Relaxed structures: SnGe3Si12

Biaxial strain was applied to SnGe3Si12 in the (0001) plane. Positive strain is tensile. Indices refer to the conventional cell of the ordered crystal (R3m). The atoms and the rest of the lattice relaxed, so that the only stress is the imposed one.

SnGe3Si12 (R3m), relaxed in PBEsol (VASP):
{"group": "R3m", "cell": {"a": 3.914, "c": 76.968}, "sites": [["Ge", "3a", 0, 0, 0.0308], ["Ge", "3a", 0, 0, 0.81], ["Ge", "3a", 0, 0, 0.9392], ["Si", "3a", 0, 0, 0.062], ["Si", "3a", 0, 0, 0.1538], ["Si", "3a", 0, 0, 0.2829], ["Si", "3a", 0, 0, 0.3134], ["Si", "3a", 0, 0, 0.4051], ["Si", "3a", 0, 0, 0.4357], ["Si", "3a", 0, 0, 0.5345], ["Si", "3a", 0, 0, 0.5649], ["Si", "3a", 0, 0, 0.6566], ["Si", "3a", 0, 0, 0.6871], ["Si", "3a", 0, 0, 0.7788], ["Si", "3a", 0, 0, 0.9079], ["Sn", "3a", 0, 0, 0.1873]]}

SnGe3Si12 (R3m), relaxed in LDA (CP2K):
{"group": "R3m", "cell": {"a": 3.879, "c": 76.15}, "sites": [["Ge", "3a", 0, 0, 0.0308], ["Ge", "3a", 0, 0, 0.8103], ["Ge", "3a", 0, 0, 0.939], ["Si", "3a", 0, 0, 0.0621], ["Si", "3a", 0, 0, 0.154], ["Si", "3a", 0, 0, 0.2827], ["Si", "3a", 0, 0, 0.3133], ["Si", "3a", 0, 0, 0.4052], ["Si", "3a", 0, 0, 0.4359], ["Si", "3a", 0, 0, 0.5342], ["Si", "3a", 0, 0, 0.5646], ["Si", "3a", 0, 0, 0.6565], ["Si", "3a", 0, 0, 0.6871], ["Si", "3a", 0, 0, 0.779], ["Si", "3a", 0, 0, 0.9078], ["Sn", "3a", 0, 0, 0.1875]]}

SnGe3Si12 (R3m), -1.5% biaxial strain in the (0001) plane, relaxed in r2SCAN (VASP):
{"group": "R3m", "cell": {"a": 3.863, "c": 77.497}, "sites": [["Ge", "3a", 0, 0, 0.061], ["Ge", "3a", 0, 0, 0.19], ["Ge", "3a", 0, 0, 0.9691], ["Si", "3a", 0, 0, 0.092], ["Si", "3a", 0, 0, 0.2211], ["Si", "3a", 0, 0, 0.3131], ["Si", "3a", 0, 0, 0.3434], ["Si", "3a", 0, 0, 0.4353], ["Si", "3a", 0, 0, 0.4654], ["Si", "3a", 0, 0, 0.5644], ["Si", "3a", 0, 0, 0.5948], ["Si", "3a", 0, 0, 0.6867], ["Si", "3a", 0, 0, 0.717], ["Si", "3a", 0, 0, 0.8461], ["Si", "3a", 0, 0, 0.9381], ["Sn", "3a", 0, 0, 0.8128]]}

SnGe3Si12 (R3m), -1.5% biaxial strain in the (0001) plane, relaxed in PBEsol (VASP):
{"group": "R3m", "cell": {"a": 3.855, "c": 77.514}, "sites": [["Ge", "3a", 0, 0, 0.031], ["Ge", "3a", 0, 0, 0.8099], ["Ge", "3a", 0, 0, 0.939], ["Si", "3a", 0, 0, 0.0619], ["Si", "3a", 0, 0, 0.1539], ["Si", "3a", 0, 0, 0.283], ["Si", "3a", 0, 0, 0.3133], ["Si", "3a", 0, 0, 0.4052], ["Si", "3a", 0, 0, 0.4356], ["Si", "3a", 0, 0, 0.5347], ["Si", "3a", 0, 0, 0.5648], ["Si", "3a", 0, 0, 0.6567], ["Si", "3a", 0, 0, 0.687], ["Si", "3a", 0, 0, 0.7789], ["Si", "3a", 0, 0, 0.9081], ["Sn", "3a", 0, 0, 0.1871]]}

SnGe3Si12 (R3m), -0.75% biaxial strain in the (0001) plane, relaxed in r2SCAN (VASP):
{"group": "R3m", "cell": {"a": 3.892, "c": 77.241}, "sites": [["Ge", "3a", 0, 0, 0.061], ["Ge", "3a", 0, 0, 0.1899], ["Ge", "3a", 0, 0, 0.9692], ["Si", "3a", 0, 0, 0.0921], ["Si", "3a", 0, 0, 0.2211], ["Si", "3a", 0, 0, 0.313], ["Si", "3a", 0, 0, 0.3434], ["Si", "3a", 0, 0, 0.4353], ["Si", "3a", 0, 0, 0.4655], ["Si", "3a", 0, 0, 0.5643], ["Si", "3a", 0, 0, 0.5948], ["Si", "3a", 0, 0, 0.6867], ["Si", "3a", 0, 0, 0.7171], ["Si", "3a", 0, 0, 0.846], ["Si", "3a", 0, 0, 0.938], ["Sn", "3a", 0, 0, 0.8126]]}

SnGe3Si12 (R3m), -0.75% biaxial strain in the (0001) plane, relaxed in PBEsol (VASP):
{"group": "R3m", "cell": {"a": 3.884, "c": 77.235}, "sites": [["Ge", "3a", 0, 0, 0.0609], ["Ge", "3a", 0, 0, 0.19], ["Ge", "3a", 0, 0, 0.9691], ["Si", "3a", 0, 0, 0.092], ["Si", "3a", 0, 0, 0.2212], ["Si", "3a", 0, 0, 0.313], ["Si", "3a", 0, 0, 0.3434], ["Si", "3a", 0, 0, 0.4352], ["Si", "3a", 0, 0, 0.4654], ["Si", "3a", 0, 0, 0.5643], ["Si", "3a", 0, 0, 0.5948], ["Si", "3a", 0, 0, 0.6866], ["Si", "3a", 0, 0, 0.717], ["Si", "3a", 0, 0, 0.8462], ["Si", "3a", 0, 0, 0.938], ["Sn", "3a", 0, 0, 0.8128]]}

SnGe3Si12 (R3m), +0.75% biaxial strain in the (0001) plane, relaxed in r2SCAN (VASP):
{"group": "R3m", "cell": {"a": 3.951, "c": 76.803}, "sites": [["Ge", "3a", 0, 0, 0.0609], ["Ge", "3a", 0, 0, 0.1898], ["Ge", "3a", 0, 0, 0.9693], ["Si", "3a", 0, 0, 0.0922], ["Si", "3a", 0, 0, 0.2211], ["Si", "3a", 0, 0, 0.3129], ["Si", "3a", 0, 0, 0.3435], ["Si", "3a", 0, 0, 0.4352], ["Si", "3a", 0, 0, 0.4657], ["Si", "3a", 0, 0, 0.5642], ["Si", "3a", 0, 0, 0.5949], ["Si", "3a", 0, 0, 0.6866], ["Si", "3a", 0, 0, 0.7172], ["Si", "3a", 0, 0, 0.8461], ["Si", "3a", 0, 0, 0.9379], ["Sn", "3a", 0, 0, 0.8124]]}

SnGe3Si12 (R3m), +0.75% biaxial strain in the (0001) plane, relaxed in PBEsol (VASP):
{"group": "R3m", "cell": {"a": 3.943, "c": 76.697}, "sites": [["Ge", "3a", 0, 0, 0.0308], ["Ge", "3a", 0, 0, 0.8101], ["Ge", "3a", 0, 0, 0.9392], ["Si", "3a", 0, 0, 0.0621], ["Si", "3a", 0, 0, 0.1538], ["Si", "3a", 0, 0, 0.2828], ["Si", "3a", 0, 0, 0.3135], ["Si", "3a", 0, 0, 0.4051], ["Si", "3a", 0, 0, 0.4358], ["Si", "3a", 0, 0, 0.5344], ["Si", "3a", 0, 0, 0.5648], ["Si", "3a", 0, 0, 0.6565], ["Si", "3a", 0, 0, 0.6871], ["Si", "3a", 0, 0, 0.7788], ["Si", "3a", 0, 0, 0.9078], ["Sn", "3a", 0, 0, 0.1874]]}

SnGe3Si12 (R3m), +1.5% biaxial strain in the (0001) plane, relaxed in r2SCAN (VASP):
{"group": "R3m", "cell": {"a": 3.98, "c": 76.594}, "sites": [["Ge", "3a", 0, 0, 0.0609], ["Ge", "3a", 0, 0, 0.1897], ["Ge", "3a", 0, 0, 0.9693], ["Si", "3a", 0, 0, 0.0923], ["Si", "3a", 0, 0, 0.2212], ["Si", "3a", 0, 0, 0.3129], ["Si", "3a", 0, 0, 0.3436], ["Si", "3a", 0, 0, 0.4352], ["Si", "3a", 0, 0, 0.4658], ["Si", "3a", 0, 0, 0.5641], ["Si", "3a", 0, 0, 0.5949], ["Si", "3a", 0, 0, 0.6866], ["Si", "3a", 0, 0, 0.7173], ["Si", "3a", 0, 0, 0.8461], ["Si", "3a", 0, 0, 0.9379], ["Sn", "3a", 0, 0, 0.8123]]}

SnGe3Si12 (R3m), +1.5% biaxial strain in the (0001) plane, relaxed in PBEsol (VASP):
{"group": "R3m", "cell": {"a": 3.972, "c": 76.46}, "sites": [["Ge", "3a", 0, 0, 0.0307], ["Ge", "3a", 0, 0, 0.8103], ["Ge", "3a", 0, 0, 0.9392], ["Si", "3a", 0, 0, 0.0622], ["Si", "3a", 0, 0, 0.1538], ["Si", "3a", 0, 0, 0.2827], ["Si", "3a", 0, 0, 0.3135], ["Si", "3a", 0, 0, 0.405], ["Si", "3a", 0, 0, 0.4359], ["Si", "3a", 0, 0, 0.5342], ["Si", "3a", 0, 0, 0.5648], ["Si", "3a", 0, 0, 0.6564], ["Si", "3a", 0, 0, 0.6872], ["Si", "3a", 0, 0, 0.7788], ["Si", "3a", 0, 0, 0.9077], ["Sn", "3a", 0, 0, 0.1876]]}

SnGe3Si12 (R3m), +1.5% biaxial strain in the (0001) plane, relaxed in LDA (CP2K):
{"group": "R3m", "cell": {"a": 3.938, "c": 75.69}, "sites": [["Ge", "3a", 0, 0, 0.0307], ["Ge", "3a", 0, 0, 0.8105], ["Ge", "3a", 0, 0, 0.9391], ["Si", "3a", 0, 0, 0.0622], ["Si", "3a", 0, 0, 0.154], ["Si", "3a", 0, 0, 0.2826], ["Si", "3a", 0, 0, 0.3134], ["Si", "3a", 0, 0, 0.4051], ["Si", "3a", 0, 0, 0.436], ["Si", "3a", 0, 0, 0.534], ["Si", "3a", 0, 0, 0.5647], ["Si", "3a", 0, 0, 0.6564], ["Si", "3a", 0, 0, 0.6872], ["Si", "3a", 0, 0, 0.779], ["Si", "3a", 0, 0, 0.9076], ["Sn", "3a", 0, 0, 0.1877]]}

SnGe3Si12 (R3m), +1.5% biaxial strain in the (0001) plane, other dimensions held, relaxed in r2SCAN (VASP):
{"group": "R3m", "cell": {"a": 3.98, "c": 77.019}, "sites": [["Ge", "3a", 0, 0, 0.0609], ["Ge", "3a", 0, 0, 0.1897], ["Ge", "3a", 0, 0, 0.9693], ["Si", "3a", 0, 0, 0.0923], ["Si", "3a", 0, 0, 0.2211], ["Si", "3a", 0, 0, 0.3129], ["Si", "3a", 0, 0, 0.3436], ["Si", "3a", 0, 0, 0.4353], ["Si", "3a", 0, 0, 0.4658], ["Si", "3a", 0, 0, 0.5641], ["Si", "3a", 0, 0, 0.5949], ["Si", "3a", 0, 0, 0.6866], ["Si", "3a", 0, 0, 0.7172], ["Si", "3a", 0, 0, 0.8461], ["Si", "3a", 0, 0, 0.9379], ["Sn", "3a", 0, 0, 0.8123]]}

SnGe3Si12 (R3m), +1.5% biaxial strain in the (0001) plane, other dimensions held, relaxed in PBEsol (VASP):
{"group": "R3m", "cell": {"a": 3.972, "c": 76.969}, "sites": [["Ge", "3a", 0, 0, 0.0307], ["Ge", "3a", 0, 0, 0.8102], ["Ge", "3a", 0, 0, 0.9391], ["Si", "3a", 0, 0, 0.0621], ["Si", "3a", 0, 0, 0.1539], ["Si", "3a", 0, 0, 0.2828], ["Si", "3a", 0, 0, 0.3134], ["Si", "3a", 0, 0, 0.4051], ["Si", "3a", 0, 0, 0.4359], ["Si", "3a", 0, 0, 0.5343], ["Si", "3a", 0, 0, 0.5648], ["Si", "3a", 0, 0, 0.6565], ["Si", "3a", 0, 0, 0.6871], ["Si", "3a", 0, 0, 0.7788], ["Si", "3a", 0, 0, 0.9077], ["Sn", "3a", 0, 0, 0.1876]]}
